Orthorhombic GaB4P4Sb from first principles

The starting structure is that of BP (F-43m), with 1/5 of the P replaced by Sb and 1/5 of the B replaced by Ga in one ordered arrangement.

r2SCAN: meta-GGA DFT (VASP), gave the structure
PBEsol: plane-wave DFT (VASP), relaxed for itself

Computing times, on virtual CPUs of a shared Intel Xeon server
Method | k-points | One run
r2SCAN (VASP) | 9×9×9 | 4 min on 2 CPUs
PBEsol (VASP) | 9×9×9 | 4 min on 1 CPU
v2-sregTM (VASP) | 9×9×9 | 3.1 min on 2 CPUs
SCAN (VASP) | 9×9×9 | 6.5 min on 2 CPUs
One run is the wall time to compute the 10-atom cell from scratch, at fixed geometry with those k-points, plus any analysis of its bands, orbitals and charges, which differs between methods.

The formation energy's elemental references include orthorhombic P. The thermal expansion is from quasi-harmonic theory to first order, for the perfect crystal. Against 74 measured crystals, r2SCAN's mean coefficient was typically 10% off, and one time in ten 30% or more. PBEsol's was no worse, at 9% and 21%. The phonons were computed in supercells, with k-meshes of their own and a smearing of 0.3 eV. The learned potential's expansion is only a rough guide: typically 10% off PBEsol's, and at times a third or more. A metal's electrons add a small part, which the learned potential leaves out. The heat capacity is that of harmonic phonons and any free electrons at the static lattice, with the work of expansion. Against 65 measured crystals, the heat capacity in r2SCAN or PBEsol was typically 1.5% off, and one time in ten 5% or more.

Formation energy (eV/atom): r2SCAN gives −0.152, PBEsol gives −0.101
Volume per atom (Å³): r2SCAN gives 14.40, PBEsol gives 14.24
Mean linear thermal expansion coefficient at 300 K (10⁻⁶/K): r2SCAN gives 3.42, PBEsol gives 3.01
Heat capacity at constant pressure at 300 K (J/(K·mol of atoms)): r2SCAN gives 17.4, PBEsol gives 17.6

It has no band gap in r2SCAN.

At 0 K, r2SCAN finds no imaginary vibration at the zone centre.

data_GaB4P4Sb
_symmetry_space_group_name_H-M 'Imm2'
_symmetry_Int_Tables_number 44
_cell_length_a 3.41
_cell_length_b 3.413
_cell_length_c 24.744
_cell_angle_alpha 90
_cell_angle_beta 90
_cell_angle_gamma 90
loop_
_atom_site_label
_atom_site_fract_x
_atom_site_fract_y
_atom_site_fract_z
B1 0 0 0.401
B2 0 0 0.7863
B3 0 0 0.1987
B4 0 0 0.6096
P1 0.5 0 0.2434
P2 0 0.5 0.1542
P3 0.5 0 0.0656
P4 0.5 0 0.4432
Ga1 0 0 0.0046
Sb1 0 0.5 0.3435